Relaxed structures: Na3P

In Na3P, one P atom in 6 was replaced by Si, Ge or Te. All runs used one cell of 24 atoms, in which the atoms and the lattice relaxed.

Na3P (P63/mmc), relaxed in r2SCAN (VASP):
{"group": "P6_3/mmc", "cell": {"a": 4.921, "c": 8.767}, "sites": [["Na", "2b", 0, 0, 0.25], ["Na", "4f", "1/3", "2/3", 0.5807], ["P", "2c", "1/3", "2/3", 0.25]]}

Na3P (P63/mmc), relaxed in RPBE (VASP):
{"group": "P6_3/mmc", "cell": {"a": 5.034, "c": 8.961}, "sites": [["Na", "2b", 0, 0, 0.25], ["Na", "4f", "1/3", "2/3", 0.5791], ["P", "2c", "1/3", "2/3", 0.25]]}

Si substituting for P in Na3P (P63/mmc), 1 in 6, spin-polarized, relaxed in r2SCAN (VASP):
{"group": "P-62m", "cell": {"a": 8.582, "c": 8.891}, "sites": [["Na", "2e", 0, 0, 0.3368], ["Na", "3f", 0, 0.6586, 0], ["Na", "3g", 0, 0.6677, 0.5], ["Na", "4h", "1/3", "2/3", 0.3315], ["Na", "6i", 0, 0.3334, 0.1745], ["P", "2c", "1/3", "2/3", 0], ["P", "3g", 0, 0.336, 0.5], ["Si", "1a", 0, 0, 0]]}

Si substituting for P in Na3P (P63/mmc), 1 in 6, spin-polarized, relaxed in PBEsol (GPAW):
{"group": "P-62m", "cell": {"a": 8.585, "c": 8.896}, "sites": [["Na", "2e", 0, 0, 0.3349], ["Na", "3f", 0, 0.6591, 0], ["Na", "3g", 0, 0.668, 0.5], ["Na", "4h", "1/3", "2/3", 0.3309], ["Na", "6i", 0, 0.3329, 0.1747], ["P", "2c", "1/3", "2/3", 0], ["P", "3g", 0, 0.3363, 0.5], ["Si", "1a", 0, 0, 0]]}

Si substituting for P in Na3P (P63/mmc), 1 in 6, spin-polarized, relaxed in RPBE (VASP):
{"group": "P-62m", "cell": {"a": 8.773, "c": 9.082}, "sites": [["Na", "2e", 0, 0, 0.3343], ["Na", "3f", 0, 0.6585, 0], ["Na", "3g", 0, 0.6676, 0.5], ["Na", "4h", "1/3", "2/3", 0.3302], ["Na", "6i", 0, 0.3323, 0.1753], ["P", "2c", "1/3", "2/3", 0], ["P", "3g", 0, 0.3361, 0.5], ["Si", "1a", 0, 0, 0]]}

Ge substituting for P in Na3P (P63/mmc), 1 in 6, spin-polarized, relaxed in r2SCAN (VASP):
{"group": "P-62m", "cell": {"a": 8.587, "c": 8.896}, "sites": [["Ge", "1a", 0, 0, 0], ["Na", "2e", 0, 0, 0.3369], ["Na", "3f", 0, 0.6586, 0], ["Na", "3g", 0, 0.6679, 0.5], ["Na", "4h", "1/3", "2/3", 0.3316], ["Na", "6i", 0, 0.3342, 0.1747], ["P", "2c", "1/3", "2/3", 0], ["P", "3g", 0, 0.3362, 0.5]]}

Ge substituting for P in Na3P (P63/mmc), 1 in 6, spin-polarized, relaxed in PBEsol (GPAW):
{"group": "P-62m", "cell": {"a": 8.594, "c": 8.905}, "sites": [["Ge", "1a", 0, 0, 0], ["Na", "2e", 0, 0, 0.3354], ["Na", "3f", 0, 0.6586, 0], ["Na", "3g", 0, 0.6681, 0.5], ["Na", "4h", "1/3", "2/3", 0.331], ["Na", "6i", 0, 0.3339, 0.1752], ["P", "2c", "1/3", "2/3", 0], ["P", "3g", 0, 0.3365, 0.5]]}

Ge substituting for P in Na3P (P63/mmc), 1 in 6, spin-polarized, relaxed in RPBE (VASP):
{"group": "P-62m", "cell": {"a": 8.788, "c": 9.1}, "sites": [["Ge", "1a", 0, 0, 0], ["Na", "2e", 0, 0, 0.3355], ["Na", "3f", 0, 0.6571, 0], ["Na", "3g", 0, 0.6676, 0.5], ["Na", "4h", "1/3", "2/3", 0.3302], ["Na", "6i", 0, 0.3332, 0.176], ["P", "2c", "1/3", "2/3", 0], ["P", "3g", 0, 0.3363, 0.5]]}

Te substituting for P in Na3P (P63/mmc), 1 in 6, relaxed in r2SCAN (VASP):
{"group": "P-62m", "cell": {"a": 8.66, "c": 9.024}, "sites": [["Na", "2e", 0, 0, 0.3453], ["Na", "3f", 0, 0.6499, 0], ["Na", "3g", 0, 0.6626, 0.5], ["Na", "4h", "1/3", "2/3", 0.3318], ["Na", "6i", 0, 0.3437, 0.1786], ["P", "2c", "1/3", "2/3", 0], ["P", "3g", 0, 0.3298, 0.5], ["Te", "1a", 0, 0, 0]]}

Te substituting for P in Na3P (P63/mmc), 1 in 6, relaxed in PBEsol (GPAW):
{"group": "P-62m", "cell": {"a": 8.665, "c": 9.006}, "sites": [["Na", "2e", 0, 0, 0.3442], ["Na", "3f", 0, 0.6502, 0], ["Na", "3g", 0, 0.6627, 0.5], ["Na", "4h", "1/3", "2/3", 0.3309], ["Na", "6i", 0, 0.3433, 0.1789], ["P", "2c", "1/3", "2/3", 0], ["P", "3g", 0, 0.3297, 0.5], ["Te", "1a", 0, 0, 0]]}

Te substituting for P in Na3P (P63/mmc), 1 in 6, relaxed in RPBE (VASP):
{"group": "P-62m", "cell": {"a": 8.89, "c": 9.212}, "sites": [["Na", "2e", 0, 0, 0.3445], ["Na", "3f", 0, 0.6491, 0], ["Na", "3g", 0, 0.6623, 0.5], ["Na", "4h", "1/3", "2/3", 0.33], ["Na", "6i", 0, 0.3431, 0.18], ["P", "2c", "1/3", "2/3", 0], ["P", "3g", 0, 0.3291, 0.5], ["Te", "1a", 0, 0, 0]]}
